AuCu2Al3 (P4/mmm)

AuCu2Al3 was derived from PdCu2Al3 (P4/mmm) by replacing Pd by Au.

We optimised the atoms and lattice with plane-wave r2SCAN in VASP, keeping the symmetry. We then ran the hybrid HSE06 (VASP) and RPA@r2SCAN (VASP) on the result. For comparison we relaxed it with the machine-learned potential SevenNet-0.

Computing times, on virtual CPUs of a shared Intel Xeon server
Method | k-points | One run
r2SCAN (VASP) | 12×12×5 | not given
r2SCAN (GPAW) | 12×12×5 | 2.1 min on 6 CPUs
r2SCAN+SOC (VASP) | 12×12×5 | not given
LAK (VASP) | 12×12×5 | not given
OFR2 (VASP) | 12×12×5 | not given
HSE06 (VASP) | 10×10×4 | not given
HSEsol (VASP) | 10×10×4 | not given
RPA@r2SCAN (VASP) | n/a | not given
SevenNet-0 | n/a | under 1 s on 1 CPU
One run is the wall time to compute the 6-atom cell from scratch, at fixed geometry with those k-points, plus any analysis of its bands, orbitals and charges, which differs between methods. HSE06 (VASP) takes its exact exchange from every second k-point along each axis. HSEsol (VASP) takes its exact exchange from every second k-point along each axis. The RPA's time for a cell covers about twenty starts of its program, on the primitive cell and several k-meshes, which count as one run.

A machine-learned potential finds that this structure, once disturbed, distorts and gains at least 7 meV per atom. The RPA's numerical error is about 5 meV per atom in a crystal with a clear gap and 15 in one without, or at times three times that, so it doesn't resolve smaller differences. HSE06 tends to make a metal's bands too wide and its moments too large, so a GGA is often nearer to measurement. The density of states is a broadened average over interpolated bands, and can be 20% or more from the value at the Fermi level itself.

The crystal is tetragonal (P4/mmm). Its primitive cell in JSON:
{"lattice_angstrom": [[3.2178, 0.0, 0.0], [0.0, 3.2178, 0.0], [0.0, 0.0, 8.2357]], "species": ["Al", "Al", "Al", "Cu", "Cu", "Au"], "fractional": [[0.5, 0.5, 0.5], [0.5, 0.5, 0.1781], [0.5, 0.5, 0.8219], [0.0, 0.0, 0.3423], [0.0, 0.0, 0.6577], [0.0, 0.0, 0.0]]}

At 0 K, SevenNet-0 finds almost no stiffness against one strain.

Formation energy (eV/atom): r2SCAN gives −0.192, RPA@r2SCAN gives −0.167, SevenNet-0 gives −0.239
Volume per atom (Å³): r2SCAN gives 14.21, SevenNet-0 gives 14.49
Density of states at E_F (states/eV per atom): r2SCAN gives 0.23, HSE06 gives 0.14

It has no band gap in r2SCAN. It has none in HSE06 or HSEsol either. The force field EAM disagrees on the volume per atom, giving 15.69 Å³.